Relaxed structures from a DFT study of Hf on Zr's site in ZrO2 (P42/nmc)

They can include metastable forms and reference structures, such as a clean host or a free molecule. Learned potentials proposed many of the starting structures, and made any amorphous part.

A periodic cell (HfO40Zr19), relaxed in r2SCAN:
60
Lattice="3.6008 7.2017 -5.2272 3.6008 7.2017 5.2272 7.2017 -3.6008 -5.2272" pbc="T T T"
O 9.904 2.705 -8.113
O 8.103 4.501 -7.57
Zr 6.303 4.5 -6.535
Zr 9.908 4.497 -6.54
O 6.295 2.697 -5.5
O 9.908 2.699 -5.499
O 6.302 6.302 -5.501
O 9.908 6.298 -5.502
O 13.499 9.902 -5.501
O 8.104 0.899 -4.958
O 4.497 4.504 -4.955
O 8.101 4.498 -4.957
O 8.104 8.099 -4.955
O 11.711 8.095 -4.957
Zr 8.109 -0.903 -3.922
Zr 4.501 2.699 -3.927
Zr 8.103 2.698 -3.919
Zr 4.505 6.305 -3.917
Zr 8.101 6.297 -3.92
Zr 11.708 6.293 -3.925
Zr 8.103 9.898 -3.918
Zr 11.704 9.898 -3.924
O 6.307 -0.905 -2.887
O 2.702 2.702 -2.888
O 6.301 2.704 -2.886
O 9.906 2.703 -2.888
O 6.304 6.312 -2.883
O 9.906 6.297 -2.89
O 6.303 9.886 -2.882
O 9.902 9.897 -2.885
O 4.507 0.9 -2.343
O 8.109 0.902 -2.344
O 4.502 4.506 -2.342
O 8.102 4.503 -2.345
O 4.514 8.099 -2.335
O 8.09 8.096 -2.333
O 11.703 8.106 -2.344
O 8.102 11.7 -2.343
Zr 2.705 0.901 -1.311
Zr 6.308 0.898 -1.31
Zr 2.698 4.501 -1.311
Zr 6.301 4.501 -1.305
Zr 9.902 4.5 -1.311
Hf 6.302 8.098 -1.308
Zr 9.896 8.103 -1.311
Zr 6.307 11.698 -1.301
O 2.703 2.701 -0.272
O 6.312 2.694 -0.271
O 6.302 6.312 -0.284
O 9.898 6.301 -0.275
O 6.311 9.886 -0.285
O 0.898 0.901 0.267
O 4.513 4.497 0.271
O 8.099 4.501 0.27
O 4.519 8.099 0.261
O 8.092 8.099 0.266
Zr 4.508 6.299 1.301
Zr 8.107 6.299 1.301
O 6.304 6.298 2.339
O 4.505 8.102 2.878

A periodic cell (HfO40Zr19, charge +2), relaxed in r2SCAN:
60
Lattice="3.6008 7.2017 -5.2272 3.6008 7.2017 5.2272 7.2017 -3.6008 -5.2272" pbc="T T T"
O 9.989 2.919 -8.09
O 7.977 4.503 -7.671
Zr 6.189 4.483 -6.586
Zr 9.621 4.524 -6.5
O 6.301 2.702 -5.528
O 9.894 2.706 -5.451
O 6.258 6.272 -5.514
O 9.841 6.332 -5.463
O 13.533 9.87 -5.501
O 8.099 0.95 -5.044
O 4.5 4.45 -5.044
O 8.07 4.516 -5.019
O 8.039 8.115 -5.032
O 11.716 8.12 -5.021
Zr 8.088 -0.821 -4.023
Zr 4.518 6.224 -4.022
Zr 4.518 2.672 -3.95
Zr 8.09 2.722 -3.943
Zr 8.114 6.346 -3.923
Zr 11.759 6.414 -3.877
Zr 8.062 9.852 -3.935
Zr 11.742 9.947 -3.94
O 6.369 -1.132 -2.881
O 2.755 2.683 -2.856
O 6.303 2.693 -2.891
O 9.854 2.726 -2.852
O 9.955 6.329 -2.887
O 6.232 6.564 -2.873
O 6.214 9.652 -2.859
O 9.904 9.901 -2.93
O 4.529 0.797 -2.411
O 8.081 0.849 -2.431
O 4.539 4.553 -2.431
O 8.071 4.609 -2.406
O 8.229 8.102 -2.439
O 11.811 8.157 -2.431
O 7.993 11.641 -2.433
Zr 10.015 8.122 -1.358
Zr 2.705 0.889 -1.321
Zr 6.298 0.901 -1.318
Zr 2.79 4.535 -1.307
Zr 6.31 4.509 -1.307
Zr 9.901 4.515 -1.322
Hf 6.595 8.081 -1.285
Zr 6.221 11.667 -1.295
O 4.52 8.097 -1.15
O 2.676 2.736 -0.274
O 6.311 2.7 -0.294
O 9.947 6.331 -0.289
O 6.371 6.291 -0.247
O 6.319 9.876 -0.236
O 4.503 4.479 0.207
O 8.164 4.491 0.199
O 8.125 8.088 0.191
O 4.497 8.1 0.337
O 0.899 0.901 0.351
Zr 4.445 6.185 1.349
Zr 8.085 6.264 1.297
O 6.247 6.27 2.339
O 4.504 8.107 2.853

A periodic cell (HfO40Zr19, charge +1, atomic moments summing to 0.9 μB), relaxed in r2SCAN:
60
Lattice="3.6008 7.2017 -5.2272 3.6008 7.2017 5.2272 7.2017 -3.6008 -5.2272" pbc="T T T"
O 9.925 2.783 -8.11
O 8.045 4.505 -7.616
Zr 6.249 4.498 -6.563
Zr 9.76 4.514 -6.502
O 6.3 2.701 -5.519
O 9.893 2.696 -5.484
O 6.267 6.287 -5.507
O 9.878 6.327 -5.483
O 13.531 9.889 -5.508
O 8.093 0.929 -5.001
O 4.494 4.465 -5.003
O 8.097 4.515 -4.985
O 8.066 8.107 -4.995
O 11.723 8.114 -4.997
Zr 4.514 6.224 -3.952
Zr 8.099 -0.825 -3.948
Zr 4.507 2.67 -3.94
Zr 8.101 2.721 -3.936
Zr 8.119 6.326 -3.922
Zr 11.729 6.361 -3.908
Zr 8.094 9.883 -3.934
Zr 11.719 9.918 -3.936
O 6.311 -0.976 -2.884
O 2.725 2.705 -2.882
O 6.303 2.694 -2.898
O 9.883 2.709 -2.879
O 9.925 6.312 -2.889
O 6.296 6.409 -2.88
O 6.289 9.799 -2.88
O 9.906 9.904 -2.915
O 4.505 0.87 -2.377
O 8.098 0.869 -2.387
O 4.523 4.534 -2.388
O 8.093 4.538 -2.372
O 8.166 8.102 -2.385
O 11.746 8.124 -2.392
O 8.06 11.679 -2.392
O 4.521 8.111 -1.906
Zr 2.715 0.898 -1.3
Zr 6.3 0.9 -1.325
Zr 2.737 4.514 -1.32
Zr 6.308 4.51 -1.311
Zr 9.892 4.502 -1.307
Hf 6.468 8.088 -1.295
Zr 9.961 8.102 -1.329
Zr 6.274 11.682 -1.306
O 2.675 2.718 -0.281
O 6.307 2.699 -0.293
O 6.317 6.305 -0.266
O 9.934 6.31 -0.28
O 6.305 9.875 -0.268
O 4.5 4.486 0.229
O 8.125 4.5 0.233
O 8.098 8.086 0.227
O 0.903 0.9 0.441
O 4.477 8.101 0.357
Zr 4.48 6.238 1.319
Zr 8.088 6.28 1.303
O 6.28 6.286 2.336
O 4.506 8.106 2.923

A periodic cell (HfO40Zr19, charge +2), relaxed in r2SCAN:
60
Lattice="3.6008 7.2017 -5.2272 3.6008 7.2017 5.2272 7.2017 -3.6008 -5.2272" pbc="T T T"
O 9.87 2.727 -8.121
O 8.048 4.472 -7.647
Zr 9.822 4.454 -6.624
Zr 6.278 4.454 -6.544
O 6.294 2.671 -5.492
O 10.131 2.737 -5.482
O 6.279 6.218 -5.451
O 10.122 6.188 -5.47
O 13.467 9.931 -5.489
O 11.706 8.202 -5.05
O 8.204 0.897 -5.007
O 4.384 4.442 -5.007
O 8.146 4.442 -5.032
O 8.154 7.968 -5.037
Zr 8.115 9.754 -3.958
Zr 11.68 9.991 -3.963
Zr 8.11 -0.929 -3.92
Zr 4.498 2.673 -3.921
Zr 8.103 2.661 -3.916
Zr 8.125 6.19 -3.902
Zr 4.482 6.272 -3.923
Zr 11.72 6.563 -3.878
O 6.262 -0.958 -2.88
O 6.299 2.676 -2.896
O 6.329 6.326 -2.872
O 6.326 9.809 -2.885
O 9.899 9.87 -2.903
O 9.869 2.608 -2.835
O 2.73 2.746 -2.84
O 9.903 6.291 -2.827
O 8.087 0.804 -2.406
O 4.518 0.868 -2.4
O 4.512 4.547 -2.407
O 8.074 4.488 -2.397
O 8.138 8.082 -2.412
O 11.712 8.111 -2.392
O 8.084 11.633 -2.394
O 4.506 8.078 -2.233
Hf 6.378 8.089 -1.405
Zr 6.344 0.833 -1.314
Zr 2.738 4.455 -1.301
Zr 6.248 4.521 -1.312
Zr 9.783 4.531 -1.25
Zr 9.912 8.088 -1.323
Zr 6.256 11.688 -1.297
Zr 2.812 0.81 -1.248
O 2.73 2.619 -0.26
O 6.306 2.674 -0.307
O 6.054 9.787 -0.268
O 9.914 6.326 -0.226
O 6.064 6.382 -0.249
O 4.502 4.34 0.178
O 8.034 4.585 0.192
O 8.028 8.103 0.183
O 0.897 0.873 0.252
Zr 4.475 5.982 1.35
Zr 8.063 6.365 1.319
O 4.497 8.075 1.483
O 6.287 6.265 2.403
O 4.497 8.088 2.963

A periodic cell (HfO96Zr47), relaxed in r2SCAN:
144
Lattice="0 -7.2017 10.4544 7.2017 -10.8025 0 7.2017 10.8025 0" pbc="T T T"
O 4.501 -6.302 0.271
O 8.103 -6.302 0.271
O 4.501 -2.701 0.273
O 8.103 -2.7 0.27
O 11.703 -2.7 0.271
O 0.899 0.9 0.274
O 4.503 0.899 0.275
O 8.103 0.9 0.271
O 11.703 0.9 0.27
O 4.501 4.501 0.272
O 8.102 4.5 0.272
O 8.103 8.1 0.273
Zr 8.105 -8.103 1.31
Zr 4.5 -4.502 1.307
Zr 8.103 -4.501 1.306
Zr 11.702 -4.502 1.306
Zr 0.903 -0.901 1.307
Zr 4.498 -0.9 1.31
Zr 8.101 -0.9 1.307
Zr 11.703 -0.9 1.306
Zr 4.497 2.699 1.307
Zr 8.102 2.698 1.308
Zr 11.704 2.699 1.306
Zr 8.102 6.301 1.306
O 6.303 -8.106 2.342
O 9.903 -8.118 2.345
O 2.701 -4.502 2.344
O 6.302 -4.502 2.342
O 9.903 -4.5 2.341
O 2.7 -0.888 2.346
O 6.3 -0.898 2.342
O 9.903 -0.9 2.341
O 13.505 -0.897 2.343
O 6.298 2.695 2.343
O 9.903 2.699 2.343
O 6.302 6.301 2.343
O 8.117 -9.906 2.897
O 4.502 -6.303 2.885
O 8.102 -6.303 2.883
O 0.903 -2.7 2.886
O 4.501 -2.7 2.884
O 8.101 -2.7 2.884
O 11.704 -2.699 2.885
O 4.488 0.899 2.9
O 8.101 0.9 2.885
O 11.705 0.9 2.885
O 4.5 4.498 2.884
O 8.101 4.498 2.885
Zr 6.307 -9.902 3.919
Zr 2.701 -6.302 3.921
Zr 6.304 -6.304 3.92
Zr 9.902 -6.306 3.918
Zr 2.703 -2.697 3.921
Zr 6.301 -2.7 3.921
Zr 9.902 -2.701 3.92
Zr 13.505 -2.7 3.921
Hf 2.701 0.899 3.921
Zr 6.299 0.899 3.921
Zr 9.901 0.9 3.92
Zr 6.301 4.5 3.921
O 9.908 -8.116 4.943
O 2.7 -0.887 4.943
O 6.306 -11.701 4.956
O 6.305 -8.104 4.957
O 2.702 -4.501 4.957
O 6.303 -4.503 4.957
O 9.903 -4.504 4.955
O 13.504 -4.502 4.957
O 6.299 -0.902 4.959
O 9.904 -0.901 4.956
O 6.299 2.699 4.957
O 9.904 2.7 4.957
O 4.502 -9.903 5.498
O 8.119 -9.901 5.493
O 4.502 -6.303 5.499
O 8.108 -6.304 5.497
O 11.697 -6.304 5.497
O 0.906 -2.7 5.498
O 4.498 -2.7 5.5
O 8.101 -2.701 5.498
O 11.704 -2.701 5.497
O 4.491 0.898 5.494
O 8.103 0.899 5.5
O 8.101 4.499 5.499
Zr 8.105 -11.701 6.532
Zr 4.502 -8.104 6.535
Zr 8.102 -8.105 6.533
Zr 11.703 -8.108 6.533
Zr 0.901 -4.504 6.535
Zr 4.502 -4.503 6.535
Zr 8.102 -4.502 6.535
Zr 11.703 -4.501 6.534
Zr 4.502 -0.898 6.534
Zr 8.104 -0.901 6.535
Zr 11.704 -0.9 6.535
Zr 8.103 2.698 6.535
O 6.303 -11.702 7.568
O 9.903 -11.705 7.567
O 2.702 -8.103 7.571
O 6.303 -8.103 7.569
O 9.902 -8.101 7.565
O 2.702 -4.503 7.57
O 6.303 -4.502 7.57
O 9.903 -4.501 7.569
O 13.504 -4.501 7.568
O 6.303 -0.901 7.57
O 9.904 -0.901 7.57
O 6.303 2.7 7.569
O 8.103 -13.504 8.111
O 4.502 -9.903 8.113
O 8.103 -9.902 8.11
O 0.901 -6.302 8.114
O 4.502 -6.303 8.114
O 8.103 -6.3 8.112
O 11.703 -6.301 8.11
O 4.503 -2.702 8.113
O 8.102 -2.701 8.113
O 11.704 -2.701 8.112
O 4.503 0.899 8.113
O 8.103 0.899 8.114
Zr 6.303 -13.503 9.147
Zr 2.701 -9.902 9.149
Zr 6.303 -9.902 9.148
Zr 9.905 -9.902 9.146
Zr 2.702 -6.302 9.15
Zr 6.304 -6.301 9.149
Zr 9.903 -6.3 9.147
Zr 13.503 -6.302 9.147
Zr 2.702 -2.701 9.147
Zr 6.303 -2.701 9.149
Zr 9.903 -2.701 9.148
Zr 6.302 0.901 9.149
O 6.302 -15.304 10.182
O 6.302 -11.703 10.183
O 9.904 -11.703 10.181
O 2.702 -8.103 10.185
O 6.303 -8.103 10.183
O 9.903 -8.101 10.181
O 13.503 -8.101 10.183
O 2.7 -4.501 10.184
O 6.303 -4.502 10.184
O 9.903 -4.501 10.184
O 6.303 -0.901 10.184
O 9.903 -0.901 10.184

A periodic cell (HfO96Zr47, charge +2), relaxed in r2SCAN:
144
Lattice="0 -7.2017 10.4544 7.2017 -10.8025 0 7.2017 10.8025 0" pbc="T T T"
O 8.102 -6.231 0.22
O 4.477 -2.69 0.249
O 8.102 -2.679 0.201
O 11.725 -2.692 0.243
O 4.452 0.902 0.246
O 8.104 0.906 0.233
O 11.752 0.9 0.245
O 8.106 4.486 0.235
O 8.103 8.028 0.221
O 4.54 -6.307 0.251
O 4.467 4.494 0.252
O 0.894 0.9 0.447
Zr 8.104 -7.996 1.237
Zr 0.903 -1.007 1.236
Zr 4.501 -4.495 1.26
Zr 11.703 -4.495 1.26
Zr 8.103 -4.438 1.302
Zr 4.482 -0.898 1.304
Zr 8.106 -0.899 1.275
Zr 11.724 -0.901 1.298
Zr 4.482 2.697 1.308
Zr 8.103 2.701 1.288
Zr 11.722 2.698 1.305
Zr 8.107 6.25 1.314
O 2.726 -4.53 2.337
O 6.281 -4.466 2.331
O 9.926 -4.466 2.326
O 9.892 -0.955 2.314
O 6.317 -0.948 2.316
O 6.316 2.752 2.325
O 9.89 2.756 2.323
O 6.282 6.269 2.332
O 6.376 -8.315 2.369
O 9.828 -8.338 2.374
O 2.624 -0.654 2.37
O 13.576 -0.687 2.365
O 8.107 -6.322 2.834
O 0.904 -2.678 2.839
O 4.635 0.903 2.825
O 8.105 0.9 2.831
O 11.57 0.903 2.822
O 4.563 -6.383 2.865
O 8.102 -2.73 2.852
O 4.44 -2.612 2.863
O 11.764 -2.623 2.856
O 4.448 4.418 2.868
O 8.104 4.532 2.888
Zr 2.724 -6.31 3.895
Zr 6.321 -6.298 3.936
Zr 9.888 -6.307 3.941
Zr 2.686 -2.704 3.943
Zr 6.289 -2.694 3.881
Zr 9.92 -2.695 3.877
Zr 13.52 -2.707 3.936
Zr 6.372 0.902 3.928
Zr 9.833 0.903 3.933
Zr 6.286 4.492 3.896
Zr 6.022 -9.902 3.972
Hf 2.994 0.9 3.959
O 8.12 -9.902 4.052
O 2.698 -4.497 4.948
O 6.311 -4.505 4.936
O 9.898 -4.504 4.932
O 13.508 -4.5 4.944
O 6.303 -0.899 4.936
O 9.906 -0.9 4.939
O 6.274 -11.724 4.997
O 6.265 -8.083 4.996
O 9.935 -8.106 4.988
O 2.74 -0.899 4.984
O 6.3 2.698 4.951
O 9.907 2.699 4.952
O 4.488 -9.904 5.47
O 8.09 -9.902 5.528
O 4.479 -6.283 5.482
O 8.11 -6.278 5.467
O 11.718 -6.289 5.478
O 0.905 -2.73 5.472
O 4.518 -2.715 5.473
O 8.101 -2.691 5.459
O 11.682 -2.719 5.473
O 4.505 0.902 5.454
O 8.103 0.906 5.463
O 8.109 4.491 5.517
Zr 4.499 -8.065 6.54
Zr 11.71 -8.07 6.533
Zr 0.901 -4.541 6.549
Zr 4.492 -4.499 6.528
Zr 8.101 -4.453 6.515
Zr 11.712 -4.504 6.527
Zr 4.493 -0.929 6.523
Zr 8.095 -0.904 6.516
Zr 11.701 -0.939 6.53
Zr 8.104 2.697 6.549
Zr 8.095 -11.826 6.583
Zr 8.103 -7.98 6.586
O 6.298 -11.722 7.584
O 9.902 -11.722 7.577
O 2.698 -8.097 7.576
O 6.298 -8.076 7.585
O 9.908 -8.074 7.58
O 2.701 -4.492 7.579
O 6.301 -4.516 7.556
O 9.902 -4.513 7.556
O 13.504 -4.491 7.573
O 6.303 -0.898 7.552
O 9.894 -0.902 7.553
O 6.305 2.703 7.573
O 8.101 -9.893 8.012
O 8.1 -13.475 8.078
O 4.505 -9.903 8.076
O 4.484 -6.308 8.097
O 8.102 -6.326 8.082
O 11.72 -6.304 8.096
O 4.505 -2.689 8.084
O 8.101 -2.713 8.077
O 11.696 -2.692 8.084
O 4.493 0.898 8.068
O 8.1 0.896 8.077
O 0.901 -6.291 8.175
Zr 6.287 -13.474 9.141
Zr 2.704 -9.927 9.117
Zr 6.3 -9.883 9.116
Zr 9.9 -9.884 9.114
Zr 6.289 -6.299 9.141
Zr 9.918 -6.301 9.139
Zr 2.712 -2.673 9.138
Zr 6.297 -2.716 9.128
Zr 9.901 -2.714 9.13
Zr 6.294 0.872 9.115
Zr 2.711 -6.302 9.183
Zr 13.493 -6.302 9.182
O 6.341 -15.276 10.192
O 6.288 -11.669 10.174
O 9.917 -11.671 10.169
O 2.656 -8.132 10.189
O 6.269 -8.093 10.18
O 9.931 -8.094 10.176
O 13.544 -8.134 10.186
O 2.659 -4.472 10.197
O 6.267 -4.505 10.179
O 9.944 -4.506 10.179
O 6.28 -0.927 10.165
O 9.929 -0.925 10.167

A periodic cell (HfO96Zr47, charge +1, atomic moments summing to 0.9 μB), relaxed in r2SCAN:
144
Lattice="0 -7.2017 10.4544 7.2017 -10.8025 0 7.2017 10.8025 0" pbc="T T T"
O 8.107 -2.692 0.244
O 4.518 -6.307 0.27
O 8.107 -6.269 0.256
O 4.495 -2.698 0.265
O 11.712 -2.697 0.261
O 4.484 0.9 0.268
O 8.106 0.901 0.259
O 11.724 0.899 0.267
O 4.49 4.496 0.269
O 8.107 4.492 0.266
O 8.105 8.065 0.262
O 0.901 0.898 0.482
Zr 8.108 -8.021 1.315
Zr 4.503 -4.501 1.298
Zr 8.105 -4.467 1.308
Zr 11.707 -4.5 1.297
Zr 0.905 -0.985 1.317
Zr 4.505 -0.903 1.311
Zr 8.107 -0.9 1.296
Zr 11.711 -0.905 1.311
Zr 4.506 2.702 1.314
Zr 8.105 2.698 1.305
Zr 11.707 2.7 1.314
Zr 8.106 6.268 1.318
O 2.708 -4.507 2.348
O 6.301 -4.496 2.342
O 9.909 -4.497 2.339
O 6.314 -0.919 2.338
O 9.899 -0.925 2.337
O 6.314 2.716 2.345
O 9.898 2.721 2.345
O 6.301 6.296 2.346
O 6.313 -8.173 2.361
O 9.903 -8.187 2.364
O 2.7 -0.811 2.364
O 13.514 -0.834 2.362
O 4.517 -6.322 2.885
O 8.107 -6.324 2.871
O 0.906 -2.681 2.878
O 4.487 -2.678 2.879
O 8.105 -2.717 2.874
O 11.721 -2.685 2.878
O 4.56 0.898 2.875
O 8.107 0.897 2.867
O 11.648 0.898 2.87
O 4.49 4.478 2.883
O 8.104 4.512 2.904
O 8.122 -9.902 3.295
Zr 2.711 -6.305 3.927
Zr 6.302 -6.298 3.929
Zr 9.906 -6.307 3.936
Zr 2.706 -2.703 3.938
Zr 6.302 -2.7 3.911
Zr 9.91 -2.702 3.913
Zr 13.503 -2.71 3.932
Zr 6.338 0.9 3.929
Zr 9.876 0.9 3.933
Zr 6.295 4.494 3.922
Zr 6.176 -9.904 3.969
Hf 2.852 0.897 3.957
O 6.291 -11.725 4.983
O 6.287 -8.084 4.981
O 9.909 -8.11 4.97
O 2.699 -4.5 4.961
O 6.305 -4.502 4.953
O 9.904 -4.504 4.95
O 13.504 -4.507 4.962
O 2.708 -0.896 4.97
O 6.3 -0.899 4.956
O 9.909 -0.9 4.957
O 6.299 2.696 4.966
O 9.906 2.696 4.965
O 4.515 -9.905 5.494
O 4.489 -6.294 5.501
O 8.113 -6.286 5.484
O 11.704 -6.302 5.499
O 0.905 -2.723 5.493
O 4.503 -2.704 5.494
O 8.104 -2.695 5.487
O 11.695 -2.71 5.495
O 4.478 0.9 5.481
O 8.102 0.9 5.49
O 8.104 4.491 5.54
O 8.084 -9.903 5.573
Zr 4.502 -8.088 6.545
Zr 11.706 -8.094 6.541
Zr 4.497 -4.5 6.536
Zr 8.104 -4.479 6.532
Zr 11.706 -4.504 6.535
Zr 4.498 -0.912 6.537
Zr 8.103 -0.903 6.538
Zr 11.705 -0.92 6.54
Zr 8.103 -11.763 6.553
Zr 8.104 -8.043 6.553
Zr 0.903 -4.517 6.559
Zr 8.105 2.688 6.561
O 6.303 -11.711 7.581
O 9.906 -11.716 7.577
O 2.702 -8.1 7.583
O 6.299 -8.088 7.58
O 9.906 -8.086 7.576
O 2.703 -4.5 7.583
O 6.302 -4.507 7.568
O 9.904 -4.505 7.57
O 13.503 -4.5 7.58
O 6.303 -0.9 7.568
O 9.903 -0.903 7.571
O 6.302 2.699 7.58
O 8.101 -13.492 8.099
O 4.502 -9.902 8.103
O 8.104 -9.898 8.086
O 4.498 -6.304 8.114
O 8.103 -6.31 8.096
O 11.71 -6.301 8.115
O 4.505 -2.698 8.107
O 8.103 -2.706 8.105
O 11.704 -2.699 8.108
O 4.502 0.898 8.096
O 8.103 0.895 8.106
O 0.901 -6.301 8.206
Zr 2.703 -9.913 9.143
Zr 6.298 -9.897 9.139
Zr 9.908 -9.898 9.138
Zr 6.304 -6.303 9.15
Zr 9.905 -6.302 9.147
Zr 2.707 -2.691 9.148
Zr 6.302 -2.707 9.147
Zr 9.905 -2.706 9.145
Zr 6.301 0.889 9.144
Zr 6.298 -13.493 9.153
Zr 2.725 -6.304 9.182
Zr 13.482 -6.303 9.183
O 6.331 -15.294 10.196
O 6.297 -11.69 10.184
O 9.913 -11.691 10.181
O 2.673 -8.117 10.198
O 6.293 -8.1 10.186
O 9.915 -8.1 10.183
O 13.532 -8.117 10.195
O 2.676 -4.491 10.198
O 6.294 -4.505 10.185
O 9.919 -4.505 10.187
O 6.295 -0.913 10.183
O 9.917 -0.912 10.185

A periodic cell (HfO40Zr19, charge +2), relaxed in HSE06:
60
Lattice="3.6008 7.2017 -5.2272 3.6008 7.2017 5.2272 7.2017 -3.6008 -5.2272" pbc="T T T"
O 9.989 2.923 -8.102
O 7.973 4.506 -7.661
Zr 6.182 4.485 -6.589
Zr 9.614 4.523 -6.498
O 6.302 2.703 -5.545
O 9.883 2.699 -5.459
O 6.254 6.274 -5.529
O 9.826 6.338 -5.475
O 13.535 9.871 -5.511
O 8.09 0.949 -5.034
O 4.509 4.452 -5.035
O 8.08 4.517 -5.008
O 8.037 8.117 -5.021
O 11.719 8.119 -5.006
Zr 8.084 -0.818 -4.026
Zr 4.518 2.677 -3.953
Zr 4.522 6.219 -4.025
Zr 8.09 2.72 -3.949
Zr 8.127 6.347 -3.924
Zr 11.769 6.417 -3.869
Zr 8.063 9.852 -3.937
Zr 11.745 9.95 -3.939
O 6.366 -1.136 -2.893
O 2.76 2.683 -2.862
O 6.303 2.693 -2.909
O 9.851 2.727 -2.862
O 9.965 6.33 -2.899
O 6.237 6.561 -2.892
O 6.217 9.658 -2.874
O 9.906 9.909 -2.945
O 4.526 0.79 -2.4
O 8.079 0.845 -2.416
O 4.539 4.555 -2.417
O 8.075 4.614 -2.394
O 8.24 8.101 -2.438
O 11.813 8.152 -2.421
O 7.99 11.649 -2.423
Zr 10.023 8.119 -1.358
Zr 2.707 0.889 -1.319
Zr 6.293 0.9 -1.32
Zr 2.795 4.529 -1.301
Zr 6.315 4.501 -1.309
Zr 9.901 4.516 -1.323
Hf 6.595 8.08 -1.288
Zr 6.215 11.673 -1.29
O 4.51 8.101 -1.115
O 2.673 2.734 -0.284
O 6.307 2.699 -0.308
O 6.378 6.276 -0.253
O 9.953 6.328 -0.303
O 6.324 9.889 -0.237
O 4.496 4.48 0.22
O 8.166 4.488 0.211
O 8.119 8.087 0.205
O 4.489 8.102 0.319
O 0.901 0.9 0.368
Zr 8.079 6.261 1.299
Zr 4.441 6.182 1.356
O 6.243 6.266 2.328
O 4.506 8.105 2.872

A periodic cell (HfO40Zr19, charge +1, net moment 1 μB), relaxed in HSE06:
60
Lattice="3.6008 7.2017 -5.2272 3.6008 7.2017 5.2272 7.2017 -3.6008 -5.2272" pbc="T T T"
O 9.927 2.788 -8.122
O 8.036 4.503 -7.603
Zr 6.239 4.497 -6.567
Zr 9.737 4.514 -6.489
O 6.299 2.701 -5.536
O 9.877 2.693 -5.495
O 6.262 6.286 -5.52
O 9.862 6.331 -5.493
O 13.533 9.888 -5.52
O 8.088 0.932 -4.995
O 4.501 4.465 -4.997
O 8.098 4.517 -4.975
O 8.063 8.113 -4.982
O 11.723 8.109 -4.986
Zr 8.097 -0.817 -3.955
Zr 4.515 6.218 -3.958
Zr 4.508 2.675 -3.939
Zr 8.102 2.72 -3.938
Zr 8.123 6.333 -3.922
Zr 11.73 6.35 -3.916
Zr 8.092 9.888 -3.937
Zr 11.721 9.915 -3.936
O 6.311 -0.986 -2.895
O 2.726 2.703 -2.894
O 6.304 2.693 -2.913
O 9.882 2.712 -2.893
O 9.932 6.309 -2.901
O 6.298 6.411 -2.895
O 6.285 9.801 -2.896
O 9.907 9.909 -2.931
O 4.506 0.867 -2.368
O 8.095 0.867 -2.378
O 4.523 4.535 -2.381
O 8.093 4.539 -2.362
O 8.187 8.103 -2.383
O 11.751 8.119 -2.386
O 8.056 11.685 -2.386
O 4.504 8.108 -1.851
Zr 2.718 0.898 -1.296
Zr 6.295 0.898 -1.324
Zr 2.74 4.514 -1.319
Zr 6.309 4.503 -1.308
Zr 9.892 4.503 -1.307
Hf 6.481 8.087 -1.283
Zr 9.974 8.102 -1.335
Zr 6.272 11.685 -1.307
O 2.672 2.72 -0.294
O 6.306 2.697 -0.307
O 6.333 6.283 -0.266
O 9.938 6.31 -0.293
O 6.319 9.894 -0.267
O 4.494 4.492 0.24
O 8.131 4.494 0.248
O 8.103 8.083 0.243
O 4.475 8.101 0.328
O 0.904 0.9 0.472
Zr 4.48 6.25 1.312
Zr 8.089 6.274 1.309
O 6.277 6.288 2.325
O 4.508 8.105 2.948

A periodic cell (HfO40Zr19), relaxed in HSE06:
60
Lattice="3.6008 7.2017 -5.2272 3.6008 7.2017 5.2272 7.2017 -3.6008 -5.2272" pbc="T T T"
O 9.904 2.704 -8.129
O 8.104 4.498 -7.558
Zr 6.304 4.501 -6.54
Zr 9.905 4.498 -6.542
O 6.298 2.7 -5.513
O 9.91 2.699 -5.514
O 6.301 6.299 -5.514
O 9.907 6.296 -5.514
O 13.498 9.903 -5.514
O 8.106 0.901 -4.943
O 4.497 4.5 -4.945
O 8.1 4.497 -4.945
O 8.103 8.1 -4.943
O 11.711 8.094 -4.943
Zr 8.106 -0.901 -3.924
Zr 4.504 2.698 -3.923
Zr 8.108 2.7 -3.917
Zr 4.503 6.302 -3.921
Zr 8.101 6.297 -3.921
Zr 11.703 6.294 -3.919
Zr 8.103 9.9 -3.92
Zr 11.704 9.897 -3.924
O 6.304 -0.903 -2.902
O 2.704 2.702 -2.9
O 6.304 2.701 -2.9
O 9.906 2.706 -2.901
O 6.301 6.306 -2.903
O 9.903 6.301 -2.9
O 6.302 9.894 -2.903
O 9.902 9.897 -2.9
O 4.505 0.898 -2.328
O 8.105 0.901 -2.331
O 4.503 4.505 -2.33
O 8.103 4.502 -2.33
O 4.503 8.098 -2.332
O 8.107 8.098 -2.328
O 11.705 8.106 -2.329
O 8.102 11.698 -2.331
Zr 2.702 0.897 -1.31
Zr 6.306 0.895 -1.308
Zr 2.7 4.502 -1.312
Zr 6.302 4.498 -1.306
Zr 9.904 4.5 -1.31
Hf 6.303 8.098 -1.308
Zr 9.902 8.102 -1.309
Zr 6.304 11.704 -1.306
O 2.703 2.7 -0.288
O 6.312 2.694 -0.287
O 6.301 6.298 -0.29
O 9.898 6.302 -0.287
O 6.309 9.902 -0.289
O 0.898 0.9 0.283
O 4.512 4.498 0.284
O 8.099 4.499 0.284
O 4.512 8.102 0.281
O 8.1 8.1 0.286
Zr 4.507 6.302 1.306
Zr 8.105 6.298 1.302
O 6.304 6.299 2.325
O 4.504 8.104 2.897
